Relaxed structures: MnAl

In MnAl, one Mn atom in 16 was replaced by Ta or Ir. All runs used one cell of 32 atoms, in which the atoms and the lattice relaxed.

Ta substituting for Mn in MnAl (P4/mmm), 1 in 16, spin-polarized, relaxed in r2SCAN:
{"group": "I4/mmm", "cell": {"a": 7.706, "c": 14.812}, "sites": [["Al", "16n", 0, 0.2485, 0.3738], ["Al", "16n", 0, 0.2552, 0.1286], ["Mn", "2b", 0, 0, 0.5], ["Mn", "4c", 0, 0.5, 0], ["Mn", "4d", 0, 0.5, 0.25], ["Mn", "4e", 0, 0, 0.2467], ["Mn", "8f", 0.25, 0.25, 0.25], ["Mn", "8h", 0.2479, 0.2479, 0.5], ["Ta", "2a", 0, 0, 0]]}

Ta substituting for Mn in MnAl (P4/mmm), 1 in 16, spin-polarized, relaxed in PBEsol:
{"group": "I4/mmm", "cell": {"a": 7.703, "c": 14.09}, "sites": [["Al", "16n", 0, 0.2482, 0.3743], ["Al", "16n", 0, 0.257, 0.1298], ["Mn", "2b", 0, 0, 0.5], ["Mn", "4c", 0, 0.5, 0], ["Mn", "4d", 0, 0.5, 0.25], ["Mn", "4e", 0, 0, 0.2477], ["Mn", "8f", 0.25, 0.25, 0.25], ["Mn", "8h", 0.2499, 0.2499, 0], ["Ta", "2a", 0, 0, 0]]}

Ta substituting for Mn in MnAl (P4/mmm), 1 in 16, spin-polarized, relaxed in r2SCAN+rVV10:
{"group": "I4/mmm", "cell": {"a": 7.69, "c": 14.737}, "sites": [["Al", "16n", 0, 0.2484, 0.3738], ["Al", "16n", 0, 0.2554, 0.1287], ["Mn", "2b", 0, 0, 0.5], ["Mn", "4c", 0, 0.5, 0], ["Mn", "4d", 0, 0.5, 0.25], ["Mn", "4e", 0, 0, 0.2468], ["Mn", "8f", 0.25, 0.25, 0.25], ["Mn", "8h", 0.248, 0.248, 0.5], ["Ta", "2a", 0, 0, 0]]}

Ta substituting for Mn in MnAl (P4/mmm), 1 in 16, spin-polarized, relaxed in HSE06 (doubtful):
{"group": "I4/mmm", "cell": {"a": 8.006, "c": 15.585}, "sites": [["Al", "16n", 0, 0.2466, 0.3734], ["Al", "16n", 0, 0.2498, 0.1258], ["Mn", "2b", 0, 0, 0.5], ["Mn", "4c", 0, 0.5, 0], ["Mn", "4d", 0, 0.5, 0.25], ["Mn", "4e", 0, 0, 0.2442], ["Mn", "8f", 0.25, 0.25, 0.25], ["Mn", "8h", 0.2471, 0.2471, 0.5], ["Ta", "2a", 0, 0, 0]]}

Ir substituting for Mn in MnAl (P4/mmm), 1 in 16, spin-polarized, relaxed in r2SCAN:
{"group": "I4/mmm", "cell": {"a": 7.738, "c": 14.378}, "sites": [["Al", "16n", 0, 0.2495, 0.3747], ["Al", "16n", 0, 0.2497, 0.1242], ["Ir", "2a", 0, 0, 0], ["Mn", "2b", 0, 0, 0.5], ["Mn", "4c", 0, 0.5, 0], ["Mn", "4d", 0, 0.5, 0.25], ["Mn", "4e", 0, 0, 0.2502], ["Mn", "8f", 0.25, 0.25, 0.25], ["Mn", "8h", 0.2462, 0.2462, 0.5]]}

Ir substituting for Mn in MnAl (P4/mmm), 1 in 16, spin-polarized, relaxed in PBEsol:
{"group": "I4/mmm", "cell": {"a": 7.778, "c": 13.541}, "sites": [["Al", "16n", 0, 0.2498, 0.3737], ["Al", "16n", 0, 0.252, 0.1239], ["Ir", "2a", 0, 0, 0], ["Mn", "2b", 0, 0, 0.5], ["Mn", "4c", 0, 0.5, 0], ["Mn", "4d", 0, 0.5, 0.25], ["Mn", "4e", 0, 0, 0.2478], ["Mn", "8f", 0.25, 0.25, 0.25], ["Mn", "8h", 0.2445, 0.2445, 0.5]]}

Ir substituting for Mn in MnAl (P4/mmm), 1 in 16, spin-polarized, relaxed in r2SCAN+rVV10:
{"group": "I4/mmm", "cell": {"a": 7.722, "c": 14.332}, "sites": [["Al", "16n", 0, 0.2495, 0.3747], ["Al", "16n", 0, 0.2499, 0.1243], ["Ir", "2a", 0, 0, 0], ["Mn", "2b", 0, 0, 0.5], ["Mn", "4c", 0, 0.5, 0], ["Mn", "4d", 0, 0.5, 0.25], ["Mn", "4e", 0, 0, 0.2502], ["Mn", "8f", 0.25, 0.25, 0.25], ["Mn", "8h", 0.2463, 0.2463, 0.5]]}

Ir substituting for Mn in MnAl (P4/mmm), 1 in 16, spin-polarized, relaxed in HSE06 (doubtful):
{"group": "I4/mmm", "cell": {"a": 8.004, "c": 15.057}, "sites": [["Al", "16n", 0, 0.2452, 0.1219], ["Al", "16n", 0, 0.2517, 0.3752], ["Ir", "2a", 0, 0, 0], ["Mn", "2b", 0, 0, 0.5], ["Mn", "4c", 0, 0.5, 0], ["Mn", "4d", 0, 0.5, 0.25], ["Mn", "4e", 0, 0, 0.2487], ["Mn", "8f", 0.25, 0.25, 0.25], ["Mn", "8h", 0.2487, 0.2487, 0.5]]}
